Computed properties of Li6TaNb2O6 (P-31m)

Li6TaNb2O6 was built from Li2VO2 (P-3m1) by replacing V by Ta, then replacing 66.7% of the Ta by Nb in an ordered pattern.

We optimised the atoms and lattice with plane-wave PBEsol in VASP, keeping the symmetry. For comparison we relaxed it with the machine-learned potential SevenNet-0.

Computing times, on virtual CPUs of a shared server
Method | k-points | One run
PBEsol (VASP) | 7×7×5 | 3.8 min on 1 CPU
SevenNet-0 | n/a | under 1 s on 1 CPU
One run is the wall time to compute the 15-atom cell from scratch, at fixed geometry with those k-points, plus any analysis of its bands, orbitals and charges, which differs between methods.

A machine-learned potential finds that this structure, once disturbed, distorts and gains at least 15 meV per atom. The density of states is a broadened average over interpolated bands, and can be 20% or more from the value at the Fermi level itself.

Property | PBEsol | SevenNet-0
Formation energy (eV/atom) | −1.785 | −1.766
Volume per atom (Å³) | 8.87 | 9.30
Bulk modulus (GPa) | n/a | 172
Density of states within 0.4 eV of E_F (states/eV per atom) | 0.18 | n/a

It has no band gap in PBEsol, and the states at the Fermi level are mainly Nb d and Ta d.

At 0 K, SevenNet-0 finds no imaginary vibration in a supercell of 60 atoms.

The crystal is trigonal (P-31m). Its primitive cell in fractional coordinates:
a, b, c = 5.09, 5.09, 5.931 Å; α, β, γ = 90°, 90°, 120°
Li 0.6691 0.0024 0.1333
Li 0.9976 0.6667 0.1333
Li 0.3333 0.3309 0.1333
Li 0.3333 0.0024 0.8667
Li 0.6691 0.6667 0.8667
Li 0.9976 0.3309 0.8667
O 0.6629 0.9962 0.7605
O 0.0038 0.6667 0.7605
O 0.3333 0.3371 0.7605
O 0.3333 0.9962 0.2395
O 0.6629 0.6667 0.2395
O 0.0038 0.3371 0.2395
Nb 0 0 0.5
Nb 0.6667 0.3333 0.5
Ta 0.3333 0.6667 0.5